Trigonal AgNi8CuSn2 from first principles

This crystal was built from PdNi8CuSn2 (P3m1; itself made from Ni3Sn by substitution) by replacing Pd by Ag.

Structure relaxed by r2SCAN in our DFT code. Relaxed separately: the hybrid HSE06 (our DFT code), PBEsol (our DFT code) and the machine-learned potential MACE-MPA-0.

Computing times, on virtual CPUs of a shared AMD EPYC server
Method | k-points | One run
r2SCAN (our DFT code) | 9×9×3 | 2.1 min on 1 CPU
r2SCAN (VASP) | 9×9×3 | not given
PBEsol (our DFT code) | 9×9×3 | 76 s on 1 CPU
mBEEF (VASP) | 9×9×3 | not given
r2SCAN+rVV10 (our DFT code) | 9×9×3 | 72 s on 1 CPU
HSE06 (our DFT code) | 9×9×3 | 92 s on 8 CPUs
HISS (our DFT code) | 9×9×3 | 2.2 min on 8 CPUs
MACE-MPA-0 | n/a | under 1 s on 1 CPU
One run is the wall time to compute the 12-atom cell from scratch, at fixed geometry with those k-points, plus any analysis of its bands, orbitals and charges, which differs between methods.

A machine-learned potential finds that this structure, once disturbed, distorts and gains at least 47 meV per atom. The properties listed below are for a state with no moment on Ni. HSE06 tends to make a metal's bands too wide and its moments too large, so a GGA is often nearer to measurement. The density of states is a broadened average over interpolated bands, and can be 20% or more from the value at the Fermi level itself.

The crystal is trigonal, P3m1 (No. 156), with a = 4.139 Å, c = 10.159 Å. Its sites are Ni 1b (1/3, 2/3, 0.8335), 1a (0, 0, 0.7518), 1a (0, 0, 0.4958), 1b (1/3, 2/3, 0.5838), 1c (2/3, 1/3, 0.4140), 1c (2/3, 1/3, 0.1696), 1a (0, 0, 0.2527), 1b (1/3, 2/3, 0.0856); Cu 1c (2/3, 1/3, 0.9132); Ag 1b (1/3, 2/3, 0.3342); Sn 1a (0, 0, 0.0062), 1c (2/3, 1/3, 0.6598).

At 0 K, MACE-MPA-0 finds it unstable against strain. In r2SCAN it is unstable against its elements.

Formation energy (eV/atom): r2SCAN gives 0.087, HSE06 gives 0.080, PBEsol gives 0.008, MACE-MPA-0 gives 0.038
Volume per atom (Å³): r2SCAN gives 12.56, HSE06 gives 12.61, PBEsol gives 12.43, MACE-MPA-0 gives 13.02
Density of states within 0.4 eV of E_F (states/eV per atom): r2SCAN gives 1.04, HSE06 gives 0.53, PBEsol gives 1.13

It has no band gap in r2SCAN, and the states at the Fermi level are mainly Ni d. It has none in HSE06 or HISS either.